Tetragonal GeScSbTe4 from first principles

GeScSbTe4 was modelled from GeBiSbTe4 (I-4m2; itself made from GeSb2Te4 by substitution) by replacing Bi by Sc.

How was it computed?
Quantum ESPRESSO relaxed the cell in PBE, with GBRV 1.5 ultrasoft PBE pseudopotentials, cutoffs of 50 Ry for the orbitals and 400 Ry for the density, and Gaussian smearing of 0.1 eV. A copy was also relaxed with the machine-learned potential PET-OMat-S.

Computing times, on virtual CPUs of a shared server
Method | k-points | One run
PBE (Quantum ESPRESSO) | 8×8×8 | 3.9 min on 8 CPUs
PET-OMat-S | n/a | under 1 s on 1 CPU
One run is the wall time to compute the 7-atom cell from scratch, at fixed geometry with those k-points, plus any analysis of its bands, orbitals and charges, which differs between methods.

A machine-learned potential finds that this structure, once disturbed, distorts and gains at least 20 meV per atom.

Where are the atoms?
The crystal is tetragonal (I-4m2). Its primitive cell in extended XYZ format, in Å:
7
Lattice="-3.0135 3.0135 6.0061 3.0135 -3.0135 6.0061 3.0135 3.0135 -6.0061" pbc="T T T"
Ge 0 0 0
Sb 0 0 6.006
Te 3.014 0 5.939
Te 0 0 2.952
Te 3.014 0 0.067
Te 0 0 9.06
Sc 3.014 0 3.003

Sc has 6 Te at 2.94 to 3.01 Å; Ge has 6 Te at 2.95 to 3.01 Å; Sb has 6 Te at 3.01 to 3.05 Å.

What does the calculation predict?
Formation energy (eV/atom): PBE gives −0.395, PET-OMat-S gives −0.402
Volume per atom (Å³): PBE gives 31.17, PET-OMat-S gives 31.48

It has no band gap in PBE.

What is known of its stability?
At 0 K, PET-OMat-S finds it unstable, with imaginary vibration at the zone centre (down to 106i cm⁻¹).